Mn2Cu5O6 (P-31m)

The starting structure is that of Ag5Pb2O6 (P-31m), with Pb replaced by Mn, and Ag replaced by Cu.

VASP relaxed the atoms and the lattice in PBE+U, with PBE PAW potentials (O, Mn_pv, Cu), a 520 eV cutoff, Gaussian smearing of 0.05 eV, U = 3.9 eV on Mn d and 5×5×4 k-points along the computed cell's own vectors. r2SCAN was run once at that geometry, with no U, from the same starting spins. The spins are collinear and spin–orbit coupling is left out, so no moment has an orbital part. An atom's moment is the part within a sphere round it, so the atoms' moments needn't add up to the cell's. In a test, such moments on V to Ni lay typically 0.2 to 0.4 μB from measured ordered moments. In a test, a search of spin orders like the one below ended with antiparallel spins for three in four known antiferromagnets, and with parallel ones for seven in eight ferromagnets.

Computing times, on virtual CPUs of a shared Intel Xeon server
Method | k-points | Work | Runs | Total CPU time
PBE+U (VASP) | 5×5×4 | 1 cell of 13 atoms, relaxed | 7 | 2.4 h
r2SCAN (VASP) | 5×5×4 | 1 cell of 13 atoms, fixed geometry | 1 | 12 min
A total includes any relaxation, mostly from another method's geometry, and further runs for band edges, spin states, other properties or references, whose cells and meshes can differ.

In a metal, r2SCAN tends to overstate moments. The PBE+U formation energy is against the pure elements, each relaxed by the same method but with no U on Mn. It includes the fitted corrections of Wang et al. (2021) that the Materials Project uses: −0.687 eV for each O and −1.668 eV for each Mn. In a test on known compounds, such values lay typically 0.05 eV per atom from measured enthalpies, and over 0.18 in one case of ten. It doesn't show whether the crystal is stable against other compounds.

The crystal is trigonal (P-31m). Its 13-atom cell in fractional coordinates:
a, b, c = 5.405, 5.405, 5.717 Å; α, β, γ = 90°, 90°, 120°
O 0.6358 0.6358 0.3023
O 0.3642 0.3642 0.6977
O 0 0.6358 0.6977
O 0.6358 0 0.6977
O 0 0.3642 0.3023
O 0.3642 0 0.3023
Mn 0.6667 0.3333 0.5
Mn 0.3333 0.6667 0.5
Cu 0 0 0.24
Cu 0 0.5 0
Cu 0.5 0 0
Cu 0 0 0.76
Cu 0.5 0.5 0

Spin moments in μB, in the same order of atoms:
PBE+U: −0.12 −0.12 −0.12 −0.12 −0.12 −0.12 4.07 4.07 −0.19 −0.10 −0.10 −0.19 −0.10
r2SCAN: −0.06 −0.06 −0.06 −0.06 −0.06 −0.06 3.77 3.77 −0.13 −0.06 −0.06 −0.13 −0.06

Net spin moment of the 13-atom cell: PBE+U gives 7.00 μB, r2SCAN gives 7.00 μB
Formation energy: PBE+U gives −1.195 eV/atom
Volume: PBE+U gives 11.13 Å³ per atom

In PBE+U the state given has parallel spins, and no gap or one of under 0.1 eV. Its spins started with sizes of 5 μB on Mn and 1 μB on Cu. The crystal was first relaxed from a start with parallel spins, and two other patterns of signs were then tried at that geometry. The first state is the one given. The nearest other had antiparallel spins that cancel, and lay 36 meV per atom of Mn above it. An order that wasn't tried may lie lower. The relaxation kept the symmetry of the atoms and their starting spins. Any distortions of under 0.02 Å were then averaged out.